Relaxed structures: Cs2GeI4

Films of Cs2GeI4 with (100) faces were cut to different thicknesses. Each has the bulk's composition, and bare surfaces. Indices refer to the conventional cell of the ordered crystal (I4/mmm). The in-plane lattice was held at the bulk's, and all atoms relaxed.

Cs2GeI4 (I4/mmm), relaxed in HSE06:
{"group": "I4/mmm", "cell": {"a": 5.911, "c": 19.3}, "sites": [["Cs", "4e", 0, 0, 0.3589], ["Ge", "2a", 0, 0, 0], ["I", "4c", 0, 0.5, 0], ["I", "4e", 0, 0, 0.157]]}

Cs2GeI4 (I4/mmm), relaxed in PBEsol:
{"group": "I4/mmm", "cell": {"a": 5.795, "c": 18.86}, "sites": [["Cs", "4e", 0, 0, 0.3595], ["Ge", "2a", 0, 0, 0], ["I", "4c", 0, 0.5, 0], ["I", "4e", 0, 0, 0.1585]]}

The (100) surface of Cs2GeI4 (I4/mmm), 5.8 Å film, relaxed in HSE06:
14
Lattice="19.3029 0 0 0 5.9112 0 0 0 15.8973" pbc="T T F"
I 0 0 6.203
I 9.651 0 6.444
I 6.628 2.956 6.747
I 12.675 2.956 6.747
Cs 2.795 2.956 6.837
Cs 16.508 2.956 6.837
Ge 9.651 2.956 6.908
Ge 0 0 8.989
I 3.023 0 9.15
Cs 6.856 0 9.06
Cs 12.447 0 9.06
I 16.28 0 9.15
I 0 2.956 9.453
I 9.651 2.956 9.694

The (100) surface of Cs2GeI4 (I4/mmm), 5.8 Å film, relaxed in PBEsol:
14
Lattice="18.8602 0 0 0 5.7946 0 0 0 15.8973" pbc="T T F"
I 0 0 6.244
I 9.43 0 6.348
I 6.444 2.897 6.728
I 12.416 2.897 6.728
Cs 2.686 2.897 6.894
Ge 9.43 2.897 6.871
Cs 16.174 2.897 6.894
Ge 0 0 9.027
Cs 6.744 0 9.003
Cs 12.116 0 9.003
I 2.986 0 9.17
I 15.874 0 9.17
I 0 2.897 9.549
I 9.43 2.897 9.653

The (100) surface of Cs2GeI4 (I4/mmm), 5.8 Å film, relaxed in r2SCAN:
14
Lattice="19.2563 0 0 0 5.8903 0 0 0 15.8973" pbc="T T F"
I 0 0 6.194
I 9.628 0 6.402
I 6.596 2.945 6.743
I 12.66 2.945 6.743
Cs 2.768 2.945 6.823
Cs 16.489 2.945 6.823
Ge 9.628 2.945 6.906
Ge 0 0 8.991
Cs 6.861 0 9.074
Cs 12.396 0 9.074
I 3.032 0 9.154
I 16.224 0 9.154
I 0 2.945 9.496
I 9.628 2.945 9.703

The (100) surface of Cs2GeI4 (I4/mmm), 8.7 Å film, relaxed in HSE06:
21
Lattice="19.3029 0 0 0 5.9112 0 0 0 18.7946" pbc="T T F"
I 9.651 0 6.223
I 0 0 6.355
Ge 9.651 2.956 6.579
Cs 2.81 2.956 6.738
I 6.639 2.956 6.668
I 12.664 2.956 6.668
Cs 16.493 2.956 6.738
Ge 0 0 9.397
I 3.038 0 9.397
Cs 7.002 0 9.397
Cs 12.301 0 9.397
I 16.265 0 9.397
I 0 2.956 9.397
I 9.651 2.956 9.397
Cs 2.81 2.956 12.056
I 6.639 2.956 12.127
I 12.664 2.956 12.127
Cs 16.493 2.956 12.056
Ge 9.651 2.956 12.216
I 0 0 12.44
I 9.651 0 12.571

The (100) surface of Cs2GeI4 (I4/mmm), 8.7 Å film, relaxed in PBEsol:
21
Lattice="18.8602 0 0 0 5.7946 0 0 0 18.7946" pbc="T T F"
I 9.43 0 6.227
I 0 0 6.395
Ge 9.43 2.897 6.61
I 6.452 2.897 6.741
I 12.408 2.897 6.741
Cs 2.726 2.897 6.797
Cs 16.134 2.897 6.797
Ge 0 0 9.397
I 2.997 0 9.397
Cs 6.864 0 9.397
Cs 11.996 0 9.397
I 15.863 0 9.397
I 0 2.897 9.397
I 9.43 2.897 9.397
Cs 2.726 2.897 11.998
Cs 16.134 2.897 11.998
I 6.452 2.897 12.054
I 12.408 2.897 12.054
Ge 9.43 2.897 12.184
I 0 0 12.4
I 9.43 0 12.567

The (100) surface of Cs2GeI4 (I4/mmm), 8.7 Å film, relaxed in r2SCAN:
21
Lattice="19.2563 0 0 0 5.8903 0 0 0 18.7946" pbc="T T F"
I 9.628 0 6.211
I 0 0 6.346
Ge 9.628 2.945 6.587
Cs 2.79 2.945 6.734
I 6.604 2.945 6.685
I 12.652 2.945 6.685
Cs 16.466 2.945 6.734
Ge 0 0 9.397
I 3.05 0 9.397
Cs 6.993 0 9.397
Cs 12.264 0 9.397
I 16.206 0 9.397
I 0 2.945 9.397
I 9.628 2.945 9.397
Cs 2.79 2.945 12.06
I 6.604 2.945 12.109
I 12.652 2.945 12.109
Cs 16.466 2.945 12.06
Ge 9.628 2.945 12.207
I 0 0 12.449
I 9.628 0 12.584

The (100) surface of Cs2GeI4 (I4/mmm), 11.6 Å film, relaxed in HSE06:
28
Lattice="19.3029 0 0 0 5.9112 0 0 0 21.6918" pbc="T T F"
I 0 0 6.22
I 9.651 0 6.2
I 6.613 2.956 6.626
Ge 9.651 2.956 6.609
I 12.69 2.956 6.626
Cs 2.873 2.956 6.772
Cs 16.43 2.956 6.772
Ge 0 0 9.037
Cs 6.997 0 9.128
Cs 12.306 0 9.128
I 3.025 0 9.236
I 16.278 0 9.236
I 0 2.956 9.367
I 9.651 2.956 9.363
I 0 0 12.329
I 9.651 0 12.325
I 6.626 2.956 12.456
I 12.677 2.956 12.456
Cs 2.654 2.956 12.564
Cs 16.649 2.956 12.564
Ge 9.651 2.956 12.655
Cs 6.778 0 14.92
Cs 12.525 0 14.92
Ge 0 0 15.083
I 3.038 0 15.066
I 16.264 0 15.066
I 0 2.956 15.492
I 9.651 2.956 15.472

The (100) surface of Cs2GeI4 (I4/mmm), 11.6 Å film, relaxed in PBEsol:
28
Lattice="18.8602 0 0 0 5.7946 0 0 0 21.6918" pbc="T T F"
I 9.43 0 6.232
I 0 0 6.293
I 6.436 2.897 6.738
Ge 9.43 2.897 6.697
I 12.424 2.897 6.738
Cs 2.755 2.897 6.879
Cs 16.106 2.897 6.879
Ge 0 0 9.129
Cs 6.843 0 9.185
Cs 12.017 0 9.185
I 2.988 0 9.317
I 15.872 0 9.317
I 9.43 2.897 9.449
I 0 2.897 9.474
I 0 0 12.243
I 9.43 0 12.218
I 6.442 2.897 12.374
I 12.418 2.897 12.374
Cs 2.587 2.897 12.507
Cs 16.274 2.897 12.507
Ge 9.43 2.897 12.563
Cs 6.675 0 14.813
Cs 12.185 0 14.813
Ge 0 0 14.995
I 2.994 0 14.953
I 15.866 0 14.953
I 9.43 2.897 15.398
I 0 2.897 15.46

The (100) surface of Cs2GeI4 (I4/mmm), 11.6 Å film, relaxed in r2SCAN:
28
Lattice="19.2563 0 0 0 5.8903 0 0 0 21.6918" pbc="T T F"
I 0 0 6.219
I 9.628 0 6.202
Ge 9.628 2.945 6.635
I 6.578 2.945 6.663
I 12.678 2.945 6.663
Cs 2.845 2.945 6.777
Cs 16.411 2.945 6.777
Ge 0 0 9.051
Cs 6.984 0 9.184
Cs 12.272 0 9.184
I 3.036 0 9.281
I 16.22 0 9.281
I 0 2.945 9.391
I 9.628 2.945 9.387
I 0 0 12.305
I 9.628 0 12.301
I 6.592 2.945 12.411
I 12.664 2.945 12.411
Cs 2.644 2.945 12.508
Cs 16.612 2.945 12.508
Ge 9.628 2.945 12.641
Cs 6.783 0 14.915
Cs 12.474 0 14.915
I 3.05 0 15.029
I 16.206 0 15.029
Ge 0 0 15.057
I 0 2.945 15.49
I 9.628 2.945 15.473

The (100) surface of Cs2GeI4 (I4/mmm), 14.5 Å film, relaxed in HSE06:
35
Lattice="19.3029 0 0 0 5.9112 0 0 0 24.5891" pbc="T T F"
I 9.651 0 6.159
I 0 0 6.253
Ge 9.651 2.956 6.547
I 6.63 2.956 6.609
I 12.673 2.956 6.609
Cs 2.824 2.956 6.736
Cs 16.479 2.956 6.736
Ge 0 0 9.187
Cs 6.97 0 9.2
Cs 12.333 0 9.2
I 3.036 0 9.291
I 16.267 0 9.291
I 9.651 2.956 9.334
I 0 2.956 9.353
I 0 0 12.295
I 9.651 0 12.295
Cs 2.701 2.956 12.295
I 6.638 2.956 12.295
Ge 9.651 2.956 12.295
I 12.665 2.956 12.295
Cs 16.602 2.956 12.295
I 0 2.956 15.236
I 3.036 0 15.298
I 16.267 0 15.298
I 9.651 2.956 15.255
Ge 0 0 15.403
Cs 6.97 0 15.39
Cs 12.333 0 15.39
Cs 2.824 2.956 17.853
Cs 16.479 2.956 17.853
I 6.63 2.956 17.98
Ge 9.651 2.956 18.042
I 12.673 2.956 17.98
I 0 0 18.336
I 9.651 0 18.43

The (100) surface of Cs2GeI4 (I4/mmm), 14.5 Å film, relaxed in PBEsol:
35
Lattice="18.8602 0 0 0 5.7946 0 0 0 24.5891" pbc="T T F"
I 9.43 0 6.212
I 0 0 6.352
Ge 9.43 2.897 6.634
I 6.446 2.897 6.744
I 12.415 2.897 6.744
Cs 2.726 2.897 6.867
Cs 16.134 2.897 6.867
Ge 0 0 9.272
Cs 6.832 0 9.276
Cs 12.028 0 9.276
I 2.995 0 9.381
I 15.865 0 9.381
I 9.43 2.897 9.399
I 0 2.897 9.466
I 0 0 12.295
I 9.43 0 12.295
Cs 2.652 2.897 12.295
I 6.452 2.897 12.295
Ge 9.43 2.897 12.295
I 12.408 2.897 12.295
Cs 16.208 2.897 12.295
I 0 2.897 15.123
I 2.995 0 15.208
I 15.865 0 15.208
I 9.43 2.897 15.19
Ge 0 0 15.317
Cs 6.832 0 15.313
Cs 12.028 0 15.313
Cs 2.726 2.897 17.722
Cs 16.134 2.897 17.722
I 6.446 2.897 17.845
I 12.415 2.897 17.845
Ge 9.43 2.897 17.955
I 0 0 18.237
I 9.43 0 18.377

The (100) surface of Cs2GeI4 (I4/mmm), 14.5 Å film, relaxed in r2SCAN:
35
Lattice="19.2563 0 0 0 5.8903 0 0 0 24.5891" pbc="T T F"
I 9.628 0 6.16
I 0 0 6.255
I 6.595 2.945 6.643
Ge 9.628 2.945 6.568
I 12.662 2.945 6.643
Cs 2.8 2.945 6.743
Cs 16.456 2.945 6.743
Ge 0 0 9.205
Cs 6.959 0 9.238
Cs 12.297 0 9.238
I 3.048 0 9.324
I 16.208 0 9.324
I 9.628 2.945 9.348
I 0 2.945 9.377
I 0 0 12.295
I 9.628 0 12.295
Cs 2.697 2.945 12.295
I 6.601 2.945 12.295
Ge 9.628 2.945 12.295
I 12.655 2.945 12.295
Cs 16.559 2.945 12.295
I 0 2.945 15.212
I 9.628 2.945 15.241
I 3.048 0 15.265
I 16.208 0 15.265
Ge 0 0 15.384
Cs 6.959 0 15.351
Cs 12.297 0 15.351
Cs 2.8 2.945 17.846
Cs 16.456 2.945 17.846
I 6.595 2.945 17.947
I 12.662 2.945 17.947
Ge 9.628 2.945 18.021
I 0 0 18.334
I 9.628 0 18.43
